Relaxed structures: C24H18N6

Hydrostatic pressure was applied to C24H18N6. The atoms and the lattice relaxed at each pressure.

C24H18N6 (P-1), relaxed in HSE06+D3 (VASP):
{"group": "P-1", "cell": {"a": 6.921, "b": 8.584, "c": 9.483, "alpha": 70.51, "beta": 69.89, "gamma": 68.77}, "sites": [["C", "2i", 0.0198, 0.7514, 0.3716], ["C", "2i", 0.0419, 0.9112, 0.279], ["C", "2i", 0.0702, 0.4644, 0.4382], ["C", "2i", 0.1295, 0.5992, 0.3142], ["C", "2i", 0.1697, 0.919, 0.1295], ["C", "2i", 0.2154, 0.5396, 0.8047], ["C", "2i", 0.2579, 0.6115, 0.1627], ["C", "2i", 0.2758, 0.771, 0.0713], ["C", "2i", 0.3583, 0.5242, 0.6487], ["C", "2i", 0.4125, 0.6596, 0.5382], ["C", "2i", 0.448, 0.3563, 0.6121], ["C", "2i", 0.476, 0.0688, 0.7009], ["H", "2i", 0.038, 0.9739, 0.6772], ["H", "2i", 0.0638, 0.5159, 0.82], ["H", "2i", 0.183, 0.6668, 0.822], ["H", "2i", 0.1883, 0.0424, 0.055], ["H", "2i", 0.2164, 0.2064, 0.4181], ["H", "2i", 0.2878, 0.4424, 0.8944], ["H", "2i", 0.3417, 0.4964, 0.1193], ["H", "2i", 0.3549, 0.7858, 0.5621], ["H", "2i", 0.3734, 0.7841, 0.9534], ["N", "2i", 0.0984, 0.2904, 0.478], ["N", "2i", 0.3975, 0.2249, 0.7211], ["N", "2i", 0.4629, 0.0756, 0.3036]]}

C24H18N6 (P-1), relaxed in rVV10 (our DFT code):
{"group": "P-1", "cell": {"a": 6.797, "b": 8.525, "c": 9.452, "alpha": 70.62, "beta": 70.64, "gamma": 68.61}, "sites": [["C", "2i", 0.0214, 0.7537, 0.3684], ["C", "2i", 0.0455, 0.9145, 0.2744], ["C", "2i", 0.071, 0.4628, 0.4378], ["C", "2i", 0.1309, 0.5974, 0.3125], ["C", "2i", 0.1756, 0.9198, 0.1243], ["C", "2i", 0.2129, 0.5462, 0.8046], ["C", "2i", 0.2609, 0.6073, 0.1605], ["C", "2i", 0.2809, 0.7682, 0.0675], ["C", "2i", 0.3574, 0.5259, 0.6487], ["C", "2i", 0.4131, 0.6626, 0.5357], ["C", "2i", 0.4463, 0.3558, 0.6139], ["C", "2i", 0.472, 0.064, 0.7048], ["H", "2i", 0.0342, 0.9679, 0.6829], ["H", "2i", 0.0514, 0.5348, 0.8175], ["H", "2i", 0.1927, 0.6724, 0.8223], ["H", "2i", 0.1965, 0.0438, 0.0487], ["H", "2i", 0.22, 0.2003, 0.4198], ["H", "2i", 0.2803, 0.4427, 0.8966], ["H", "2i", 0.3444, 0.4896, 0.1183], ["H", "2i", 0.356, 0.7909, 0.5591], ["H", "2i", 0.38, 0.7796, 0.9495], ["N", "2i", 0.0983, 0.2866, 0.4794], ["N", "2i", 0.3935, 0.2217, 0.7252], ["N", "2i", 0.4687, 0.0836, 0.2986]]}

C24H18N6 (P-1), relaxed in r2SCAN+D3(BJ) (our DFT code):
{"group": "P-1", "cell": {"a": 6.757, "b": 8.527, "c": 9.443, "alpha": 70.45, "beta": 70.89, "gamma": 68.57}, "sites": [["C", "2i", 0.0208, 0.7525, 0.3688], ["C", "2i", 0.0447, 0.9126, 0.2755], ["C", "2i", 0.0712, 0.463, 0.4385], ["C", "2i", 0.1309, 0.5972, 0.3138], ["C", "2i", 0.1748, 0.9182, 0.1267], ["C", "2i", 0.2146, 0.5443, 0.8027], ["C", "2i", 0.2612, 0.6075, 0.163], ["C", "2i", 0.2807, 0.7678, 0.0705], ["C", "2i", 0.3581, 0.5253, 0.6477], ["C", "2i", 0.4132, 0.6615, 0.5356], ["C", "2i", 0.4468, 0.3562, 0.6131], ["C", "2i", 0.473, 0.0664, 0.7028], ["H", "2i", 0.035, 0.9708, 0.6822], ["H", "2i", 0.0534, 0.5339, 0.8145], ["H", "2i", 0.1955, 0.6692, 0.8207], ["H", "2i", 0.1956, 0.0417, 0.0516], ["H", "2i", 0.219, 0.2016, 0.4218], ["H", "2i", 0.2822, 0.4402, 0.8937], ["H", "2i", 0.3456, 0.4906, 0.1214], ["H", "2i", 0.3562, 0.789, 0.5585], ["H", "2i", 0.38, 0.7796, 0.9535], ["N", "2i", 0.099, 0.2876, 0.4805], ["N", "2i", 0.3946, 0.2229, 0.7233], ["N", "2i", 0.4672, 0.0796, 0.3011]]}

C24H18N6 (P-1), relaxed in r2SCAN+rVV10 (our DFT code):
{"group": "P-1", "cell": {"a": 6.707, "b": 8.51, "c": 9.435, "alpha": 70.2, "beta": 71.18, "gamma": 68.53}, "sites": [["C", "2i", 0.0208, 0.7531, 0.3679], ["C", "2i", 0.0448, 0.914, 0.274], ["C", "2i", 0.0713, 0.4628, 0.4389], ["C", "2i", 0.131, 0.5974, 0.3136], ["C", "2i", 0.1754, 0.9196, 0.1255], ["C", "2i", 0.2147, 0.5448, 0.8024], ["C", "2i", 0.2617, 0.6077, 0.1631], ["C", "2i", 0.2815, 0.7685, 0.0701], ["C", "2i", 0.3581, 0.5253, 0.6476], ["C", "2i", 0.4134, 0.662, 0.5348], ["C", "2i", 0.4466, 0.3557, 0.6137], ["C", "2i", 0.4727, 0.0651, 0.7036], ["H", "2i", 0.0352, 0.9689, 0.6842], ["H", "2i", 0.0486, 0.5434, 0.8115], ["H", "2i", 0.1964, 0.0437, 0.0498], ["H", "2i", 0.2044, 0.6669, 0.8222], ["H", "2i", 0.2194, 0.2006, 0.4231], ["H", "2i", 0.2773, 0.4359, 0.8939], ["H", "2i", 0.3465, 0.4901, 0.1222], ["H", "2i", 0.3567, 0.7901, 0.5571], ["H", "2i", 0.3813, 0.7804, 0.9532], ["N", "2i", 0.0993, 0.2869, 0.4816], ["N", "2i", 0.3941, 0.2218, 0.7243], ["N", "2i", 0.4671, 0.0812, 0.3009]]}

C24H18N6 (P-1), at 0.5 GPa, relaxed in HSE06+D3 (VASP):
{"group": "P-1", "cell": {"a": 6.75, "b": 8.369, "c": 9.455, "alpha": 71.3, "beta": 70.21, "gamma": 68.95}, "sites": [["C", "2i", 0.0224, 0.7554, 0.3724], ["C", "2i", 0.0464, 0.9175, 0.2804], ["C", "2i", 0.0703, 0.4629, 0.4379], ["C", "2i", 0.1311, 0.5989, 0.3144], ["C", "2i", 0.1748, 0.9236, 0.1307], ["C", "2i", 0.2115, 0.5573, 0.8018], ["C", "2i", 0.2605, 0.6095, 0.1628], ["C", "2i", 0.2801, 0.7714, 0.0721], ["C", "2i", 0.3567, 0.5323, 0.6474], ["C", "2i", 0.4161, 0.6657, 0.5338], ["C", "2i", 0.4425, 0.3582, 0.6151], ["C", "2i", 0.4645, 0.0671, 0.7077], ["H", "2i", 0.0321, 0.9645, 0.6752], ["H", "2i", 0.0453, 0.5581, 0.8115], ["H", "2i", 0.1951, 0.0487, 0.0566], ["H", "2i", 0.2046, 0.6806, 0.8215], ["H", "2i", 0.2185, 0.1993, 0.417], ["H", "2i", 0.2692, 0.4488, 0.8927], ["H", "2i", 0.344, 0.4913, 0.1189], ["H", "2i", 0.3623, 0.7965, 0.5546], ["H", "2i", 0.3789, 0.7832, 0.9543], ["N", "2i", 0.0971, 0.2855, 0.4772], ["N", "2i", 0.3876, 0.2277, 0.7264], ["N", "2i", 0.4755, 0.081, 0.2962]]}

C24H18N6 (P-1), at 0.5 GPa, relaxed in rVV10 (our DFT code):
{"group": "P-1", "cell": {"a": 6.673, "b": 8.352, "c": 9.402, "alpha": 71.44, "beta": 70.95, "gamma": 68.88}, "sites": [["C", "2i", 0.023, 0.7567, 0.3693], ["C", "2i", 0.0484, 0.9193, 0.2761], ["C", "2i", 0.071, 0.4616, 0.4374], ["C", "2i", 0.1319, 0.5972, 0.3125], ["C", "2i", 0.179, 0.9232, 0.1255], ["C", "2i", 0.2088, 0.5596, 0.8029], ["C", "2i", 0.2627, 0.6057, 0.1602], ["C", "2i", 0.284, 0.7683, 0.068], ["C", "2i", 0.3555, 0.5323, 0.6479], ["C", "2i", 0.4147, 0.6675, 0.5326], ["C", "2i", 0.4426, 0.3573, 0.6162], ["C", "2i", 0.4637, 0.0629, 0.71], ["H", "2i", 0.0303, 0.9608, 0.6804], ["H", "2i", 0.0392, 0.5616, 0.8125], ["H", "2i", 0.201, 0.0485, 0.0502], ["H", "2i", 0.2028, 0.6843, 0.8218], ["H", "2i", 0.2219, 0.1951, 0.4182], ["H", "2i", 0.2673, 0.4509, 0.8958], ["H", "2i", 0.3463, 0.4855, 0.1173], ["H", "2i", 0.3596, 0.7995, 0.5537], ["H", "2i", 0.384, 0.7787, 0.9498], ["N", "2i", 0.0973, 0.2828, 0.4782], ["N", "2i", 0.3863, 0.2243, 0.7292], ["N", "2i", 0.4777, 0.0875, 0.2931]]}

C24H18N6 (P-1), at 0.5 GPa, relaxed in r2SCAN+D3(BJ) (our DFT code):
{"group": "P-1", "cell": {"a": 6.625, "b": 8.344, "c": 9.379, "alpha": 71.36, "beta": 71.17, "gamma": 68.87}, "sites": [["C", "2i", 0.0222, 0.7559, 0.3705], ["C", "2i", 0.0473, 0.9181, 0.2783], ["C", "2i", 0.0713, 0.462, 0.4378], ["C", "2i", 0.1318, 0.5976, 0.3136], ["C", "2i", 0.1779, 0.9229, 0.1287], ["C", "2i", 0.2104, 0.5586, 0.8014], ["C", "2i", 0.263, 0.6071, 0.1622], ["C", "2i", 0.2835, 0.7694, 0.0709], ["C", "2i", 0.3561, 0.532, 0.6472], ["C", "2i", 0.4153, 0.6666, 0.5326], ["C", "2i", 0.4426, 0.3578, 0.6155], ["C", "2i", 0.4637, 0.0654, 0.7084], ["H", "2i", 0.0314, 0.9632, 0.6779], ["H", "2i", 0.04, 0.5642, 0.8094], ["H", "2i", 0.1998, 0.0478, 0.0543], ["H", "2i", 0.2081, 0.6809, 0.8213], ["H", "2i", 0.2217, 0.1966, 0.419], ["H", "2i", 0.267, 0.4484, 0.8934], ["H", "2i", 0.3475, 0.4878, 0.1194], ["H", "2i", 0.3607, 0.7979, 0.5532], ["H", "2i", 0.3838, 0.7806, 0.9535], ["N", "2i", 0.0984, 0.2839, 0.4784], ["N", "2i", 0.3864, 0.2256, 0.7276], ["N", "2i", 0.4774, 0.0838, 0.295]]}

C24H18N6 (P-1), at 0.5 GPa, relaxed in r2SCAN+rVV10 (our DFT code):
{"group": "P-1", "cell": {"a": 6.566, "b": 8.295, "c": 9.425, "alpha": 70.6, "beta": 71.78, "gamma": 68.72}, "sites": [["C", "2i", 0.0221, 0.7577, 0.3665], ["C", "2i", 0.0474, 0.9214, 0.2723], ["C", "2i", 0.0707, 0.461, 0.4392], ["C", "2i", 0.1307, 0.5972, 0.3134], ["C", "2i", 0.1783, 0.925, 0.1243], ["C", "2i", 0.212, 0.5588, 0.7985], ["C", "2i", 0.2618, 0.6056, 0.1634], ["C", "2i", 0.2833, 0.7691, 0.0702], ["C", "2i", 0.357, 0.5314, 0.6459], ["C", "2i", 0.4145, 0.668, 0.5303], ["C", "2i", 0.4443, 0.3556, 0.6163], ["C", "2i", 0.4676, 0.0599, 0.7097], ["H", "2i", 0.0313, 0.958, 0.6868], ["H", "2i", 0.0354, 0.5878, 0.799], ["H", "2i", 0.2008, 0.0511, 0.0482], ["H", "2i", 0.2199, 0.1929, 0.4249], ["H", "2i", 0.2315, 0.6711, 0.8233], ["H", "2i", 0.2526, 0.4392, 0.8903], ["H", "2i", 0.3456, 0.4845, 0.1231], ["H", "2i", 0.3589, 0.8007, 0.5493], ["H", "2i", 0.3843, 0.7796, 0.9541], ["N", "2i", 0.0979, 0.2812, 0.4832], ["N", "2i", 0.3898, 0.2209, 0.7287], ["N", "2i", 0.4728, 0.0903, 0.294]]}

C24H18N6 (P-1), at 1 GPa, relaxed in HSE06+D3 (VASP):
{"group": "P-1", "cell": {"a": 6.619, "b": 8.248, "c": 9.43, "alpha": 70.94, "beta": 70.97, "gamma": 68.81}, "sites": [["C", "2i", 0.023, 0.7586, 0.3687], ["C", "2i", 0.0478, 0.9229, 0.2749], ["C", "2i", 0.0701, 0.4615, 0.4386], ["C", "2i", 0.1309, 0.5986, 0.3134], ["C", "2i", 0.1771, 0.9272, 0.126], ["C", "2i", 0.21, 0.5625, 0.7994], ["C", "2i", 0.2607, 0.6077, 0.1624], ["C", "2i", 0.2817, 0.7714, 0.0702], ["C", "2i", 0.3561, 0.5342, 0.6464], ["C", "2i", 0.4152, 0.669, 0.5308], ["C", "2i", 0.4428, 0.3567, 0.617], ["C", "2i", 0.4656, 0.0612, 0.7113], ["H", "2i", 0.0303, 0.9565, 0.6828], ["H", "2i", 0.0349, 0.5927, 0.8001], ["H", "2i", 0.1984, 0.0538, 0.0503], ["H", "2i", 0.2182, 0.1935, 0.4213], ["H", "2i", 0.2298, 0.6742, 0.8253], ["H", "2i", 0.2475, 0.4426, 0.8904], ["H", "2i", 0.3433, 0.4868, 0.1204], ["H", "2i", 0.3607, 0.8026, 0.5492], ["H", "2i", 0.3818, 0.7821, 0.9531], ["N", "2i", 0.0965, 0.2813, 0.4809], ["N", "2i", 0.3881, 0.2241, 0.7293], ["N", "2i", 0.474, 0.089, 0.2928]]}

C24H18N6 (P-1), at 1 GPa, relaxed in rVV10 (our DFT code):
{"group": "P-1", "cell": {"a": 6.575, "b": 8.245, "c": 9.362, "alpha": 71.99, "beta": 70.94, "gamma": 69.05}, "sites": [["C", "2i", 0.0247, 0.7583, 0.3696], ["C", "2i", 0.0512, 0.9219, 0.2766], ["C", "2i", 0.0715, 0.4607, 0.4371], ["C", "2i", 0.1337, 0.5966, 0.3121], ["C", "2i", 0.1832, 0.9246, 0.1255], ["C", "2i", 0.2033, 0.569, 0.8022], ["C", "2i", 0.2662, 0.6039, 0.1593], ["C", "2i", 0.2888, 0.7675, 0.0675], ["C", "2i", 0.3528, 0.5368, 0.6476], ["C", "2i", 0.4149, 0.6707, 0.5306], ["C", "2i", 0.4396, 0.3586, 0.6178], ["C", "2i", 0.4574, 0.0631, 0.7133], ["H", "2i", 0.0275, 0.9567, 0.6792], ["H", "2i", 0.028, 0.5824, 0.8087], ["H", "2i", 0.2063, 0.0506, 0.0502], ["H", "2i", 0.2087, 0.691, 0.8228], ["H", "2i", 0.2242, 0.1915, 0.4171], ["H", "2i", 0.253, 0.4566, 0.8958], ["H", "2i", 0.3501, 0.4822, 0.1159], ["H", "2i", 0.3603, 0.8051, 0.5499], ["H", "2i", 0.3904, 0.777, 0.9491], ["N", "2i", 0.0973, 0.2803, 0.4776], ["N", "2i", 0.3804, 0.2265, 0.7322], ["N", "2i", 0.4842, 0.089, 0.2902]]}

C24H18N6 (P-1), at 1 GPa, relaxed in r2SCAN+D3(BJ) (our DFT code):
{"group": "P-1", "cell": {"a": 6.513, "b": 8.208, "c": 9.378, "alpha": 70.88, "beta": 71.85, "gamma": 68.78}, "sites": [["C", "2i", 0.0229, 0.7597, 0.3658], ["C", "2i", 0.0489, 0.9242, 0.2712], ["C", "2i", 0.0708, 0.4603, 0.4388], ["C", "2i", 0.1313, 0.5971, 0.3125], ["C", "2i", 0.1804, 0.9269, 0.1228], ["C", "2i", 0.209, 0.5634, 0.7985], ["C", "2i", 0.263, 0.6046, 0.162], ["C", "2i", 0.2854, 0.7691, 0.0687], ["C", "2i", 0.3555, 0.5336, 0.6459], ["C", "2i", 0.4138, 0.6702, 0.5294], ["C", "2i", 0.4434, 0.3556, 0.6173], ["C", "2i", 0.4659, 0.0579, 0.712], ["H", "2i", 0.0295, 0.9539, 0.6878], ["H", "2i", 0.0309, 0.5995, 0.797], ["H", "2i", 0.2037, 0.0535, 0.0465], ["H", "2i", 0.2206, 0.19, 0.4246], ["H", "2i", 0.2349, 0.673, 0.8252], ["H", "2i", 0.2436, 0.4418, 0.8903], ["H", "2i", 0.3464, 0.4824, 0.1216], ["H", "2i", 0.358, 0.8047, 0.5474], ["H", "2i", 0.3871, 0.7788, 0.9525], ["N", "2i", 0.0974, 0.279, 0.4832], ["N", "2i", 0.3881, 0.2207, 0.7305], ["N", "2i", 0.4745, 0.0938, 0.2914]]}

C24H18N6 (P-1), at 1 GPa, relaxed in r2SCAN+rVV10 (our DFT code):
{"group": "P-1", "cell": {"a": 6.479, "b": 8.198, "c": 9.366, "alpha": 70.89, "beta": 72.03, "gamma": 68.85}, "sites": [["C", "2i", 0.0228, 0.7598, 0.366], ["C", "2i", 0.0488, 0.9248, 0.2715], ["C", "2i", 0.0708, 0.4603, 0.4389], ["C", "2i", 0.1313, 0.5973, 0.3125], ["C", "2i", 0.1805, 0.9278, 0.123], ["C", "2i", 0.2085, 0.5641, 0.7985], ["C", "2i", 0.2631, 0.605, 0.162], ["C", "2i", 0.2856, 0.7699, 0.0688], ["C", "2i", 0.3552, 0.534, 0.6459], ["C", "2i", 0.4137, 0.6706, 0.5289], ["C", "2i", 0.4432, 0.3557, 0.6176], ["C", "2i", 0.4651, 0.0579, 0.7123], ["H", "2i", 0.0291, 0.6011, 0.7968], ["H", "2i", 0.0296, 0.9533, 0.6871], ["H", "2i", 0.2039, 0.0548, 0.0467], ["H", "2i", 0.2214, 0.1897, 0.4244], ["H", "2i", 0.2356, 0.6736, 0.8252], ["H", "2i", 0.2427, 0.4421, 0.8906], ["H", "2i", 0.3469, 0.4826, 0.1214], ["H", "2i", 0.3578, 0.8055, 0.5466], ["H", "2i", 0.3876, 0.7798, 0.9524], ["N", "2i", 0.0979, 0.2788, 0.4832], ["N", "2i", 0.3873, 0.2207, 0.7311], ["N", "2i", 0.4754, 0.0938, 0.2916]]}
